Relaxed structures: TaFe2

The amount of Ru in TaFe2 was varied, by putting it in place of one Fe atom (site 2 of 2) in cells of 36 and 12 atoms. In each cell the atoms and the lattice relaxed.

TaFe2 (P63/mmc), spin-polarized, relaxed in PBEsol (VASP) (doubtful):
{"group": "P6_3/mmc", "cell": {"a": 4.697, "c": 7.735}, "sites": [["Fe", "2a", 0, 0, 0], ["Fe", "6h", 0.1708, 0.3416, 0.25], ["Ta", "4f", "1/3", "2/3", 0.5661]]}

TaFe2 (P63/mmc), spin-polarized, relaxed in r2SCAN (VASP) (doubtful):
{"group": "P6_3/mmc", "cell": {"a": 4.861, "c": 7.904}, "sites": [["Fe", "2a", 0, 0, 0], ["Fe", "6h", 0.1693, 0.3387, 0.25], ["Ta", "4f", "1/3", "2/3", 0.5575]]}

Ru substituting for Fe (site 2 of 2) in TaFe2 (P63/mmc), 4.17% Ru, spin-polarized, relaxed in PBEsol (VASP) (doubtful):
{"group": "P-31m", "cell": {"a": 8.154, "c": 7.772}, "sites": [["Fe", "1b", 0, 0, 0.5], ["Fe", "2c", "1/3", "2/3", 0], ["Fe", "2d", "1/3", "2/3", 0.5], ["Fe", "6k", 0, 0.1736, 0.2566], ["Fe", "12l", 0.1626, 0.4966, 0.2499], ["Ru", "1a", 0, 0, 0], ["Ta", "6k", 0, 0.334, 0.5664], ["Ta", "6k", 0, 0.3357, 0.9332]]}

Ru substituting for Fe (site 2 of 2) in TaFe2 (P63/mmc), 12.5% Ru, spin-polarized, relaxed in PBEsol (VASP) (doubtful):
{"group": "P-3m1", "cell": {"a": 4.727, "c": 7.842}, "sites": [["Fe", "1b", 0, 0, 0.5], ["Fe", "6i", 0.1729, 0.3457, 0.2564], ["Ru", "1a", 0, 0, 0], ["Ta", "2d", "1/3", "2/3", 0.567], ["Ta", "2d", "1/3", "2/3", 0.9308]]}

Ru substituting for Fe (site 2 of 2) in TaFe2 (P63/mmc), 12.5% Ru, spin-polarized, relaxed in r2SCAN (VASP) (doubtful):
{"group": "P-3m1", "cell": {"a": 4.866, "c": 8.054}, "sites": [["Fe", "1b", 0, 0, 0.5], ["Fe", "6i", 0.1702, 0.3403, 0.2563], ["Ru", "1a", 0, 0, 0], ["Ta", "2d", "1/3", "2/3", 0.5633], ["Ta", "2d", "1/3", "2/3", 0.9471]]}
